Tetragonal AgGaTi2O6 from first principles

The starting structure is that of PbTiO3 (Pm-3m), with Pb replaced by equal parts of Ag and Ga in one ordered arrangement.

How was it computed?
We optimised the atoms and lattice with plane-wave PBEsol in VASP, keeping the symmetry. For comparison we relaxed it with the machine-learned potential MACE-MPA-0.

Computing times, on virtual CPUs of a shared server
Method | k-points | One run
PBEsol (VASP) | 8×8×4 | 3.3 min on 1 CPU
MS2 (VASP) | 8×8×4 | 3.3 min on 2 CPUs
MACE-MPA-0 | n/a | under 1 s on 1 CPU
One run is the wall time to compute the 10-atom cell from scratch, at fixed geometry with those k-points, plus any analysis of its bands, orbitals and charges, which differs between methods.

A machine-learned potential finds that this structure, once disturbed, distorts and gains at least 328 meV per atom. The density of states is a broadened average over interpolated bands, and can be 20% or more from the value at the Fermi level itself.

Where are the atoms?
{"space_group": "P4/mmm (No. 123)", "abc_angstrom": [3.845, 3.845, 7.511], "angles": [90, 90, 90], "sites": [["O", "4i", 0, 0.5, 0.2085], ["O", "1c", 0.5, 0.5, 0], ["O", "1d", 0.5, 0.5, 0.5], ["Ti", "2h", 0.5, 0.5, 0.244], ["Ga", "1a", 0, 0, 0], ["Ag", "1b", 0, 0, 0.5]]}

What does the calculation predict?
Formation energy (eV/atom): PBEsol gives −1.881, MACE-MPA-0 gives −1.967
Volume per atom (Å³): PBEsol gives 11.11, MACE-MPA-0 gives 11.54
Density of states at E_F (states/eV per atom): PBEsol gives 0.25

It has no band gap in PBEsol, and the states at the Fermi level are mainly O p.

What is known of its stability?
At 0 K, MACE-MPA-0 finds it unstable, with imaginary vibration at the zone centre (down to 199i cm⁻¹).